Sr3Zn6Ga3PbGe2 (Fmm2)

This crystal was built from SrZn2GaGe (I4mm) by replacing 33.3% of the Ge by Pb in an ordered pattern.

We optimised the atoms and lattice with plane-wave r2SCAN in VASP, keeping the symmetry. For comparison we relaxed it with PBEsol (VASP) and the machine-learned potential PET-OMAD-S.

Computing times, on virtual CPUs of a shared Intel Xeon server
Method | k-points | One run
r2SCAN (VASP) | 6×6×6 | not given
r2SCAN (GPAW) | 6×6×6 | 39 min on 8 CPUs
PBEsol (VASP) | 6×6×6 | not given
MS-PBEl (VASP) | 6×6×6 | not given
PET-OMAD-S | n/a | under 1 s on 1 CPU
One run is the wall time to compute the 15-atom cell from scratch, at fixed geometry with those k-points, plus any analysis of its bands, orbitals and charges, which differs between methods.

The density of states is a broadened average over interpolated bands, and can be 20% or more from the value at the Fermi level itself.

The crystal is orthorhombic (Fmm2). Its primitive cell in extended XYZ format, in Å:
15
Lattice="-4.3687 -4.3687 0 2.1844 2.1844 5.5018 -4.3897 8.7584 0" pbc="T T T"
Zn -4.608 6.608 2.814
Zn -4.157 2.158 2.814
Zn -0.004 2.188 2.751
Zn -6.608 4.608 2.814
Zn -2.158 4.157 2.814
Zn -2.188 0.004 2.751
Ga -0.012 0.012 4.167
Ga -4.383 4.383 4.077
Ga 0.005 4.364 4.167
Pb -6.567 2.198 1.366
Ge -2.145 2.145 1.218
Ge -2.231 -2.138 1.218
Sr -0.016 0.016 0.015
Sr -2.198 6.567 5.398
Sr -4.359 -0.009 0.015

Property | Method and value
Formation energy (eV/atom) | r2SCAN gives −0.413, PBEsol gives −0.366, PET-OMAD-S gives −0.373
Volume per atom (Å³) | r2SCAN gives 21.07, PBEsol gives 20.57, PET-OMAD-S gives 20.56
Bulk modulus (GPa) | PET-OMAD-S gives 55
Density of states within 0.4 eV of E_F (states/eV per atom) | r2SCAN gives 0.24, PBEsol gives 0.26

It has no band gap in r2SCAN.

At 0 K, PET-OMAD-S finds no imaginary vibration in a supercell of 60 atoms.